Computed properties of HfMoN2F2 (P-4m2)

HfMoN2F2 was derived from HfZrN2F2 (P-4m2; itself made from ZrO2 by substitution) by replacing Zr by Mo.

How was it computed?
The geometry is from PBEsol (GPAW, 850 eV cutoff) under symmetry constraints. Single-point runs followed with the hybrid HSE06 (VASP). Values from the machine-learned potential SevenNet-l3i5 follow a separate relaxation.

Computing times, on virtual CPUs of a shared server
Method | k-points | One run
PBEsol (GPAW) | 7×7×5 | 1.7 min on 2 CPUs
TPSS (VASP) | 7×7×5 | not given
HSE06 (VASP) | 4×4×3 | not given
SevenNet-l3i5 | n/a | under 1 s on 1 CPU
One run is the wall time to compute the 6-atom cell from scratch, at fixed geometry with those k-points, plus any analysis of its bands, orbitals and charges, which differs between methods.

The HSE06 k-mesh misses a band edge, which was reached by a step of 0.09 eV along the PBEsol bands. Bulk HfMoN2F2 was computed with parallel spins. At its relaxed geometry under PBEsol, the lower of two antiparallel starts ends within 15 meV per magnetic atom, so the true order is left open.

What does the calculation predict?
Property | Method and value
Band gap (eV) | PBEsol gives 0.00, HSE06 gives 1.64
Formation energy (eV/atom) | PBEsol gives −1.553
Spin moment per atom (μB) | PBEsol gives 0.32, HSE06 gives 0.33
Volume per atom (Å³) | PBEsol gives 10.77, SevenNet-l3i5 gives 12.21
Bulk modulus (GPa) | PBEsol gives 235
Shear modulus (GPa) | PBEsol gives 85

It has no band gap in PBEsol.

What is known of its stability?
At 0 K, PBEsol finds no imaginary vibration at the zone centre, though SevenNet-l3i5 finds it unstable, with imaginary vibration at the zone centre (down to 149i cm⁻¹).

Where are the atoms?
The crystal is tetragonal (P-4m2). Its primitive cell in POSCAR format:
HfMoN2F2
1.0
2.5309 0 2.5309
2.5309 0 -2.5309
0 5.0461 0
N F Mo Hf
2 2 1 1
Direct
0 0.5 0.2333
0.5 0 0.7667
0 0.5 0.7396
0.5 0 0.2604
0 0 0
0.5 0.5 0.5

Hf has 4 F at 2.16 and 4 N at 2.24 Å; Mo has 4 F at 2.22 and 4 N at 2.14 Å.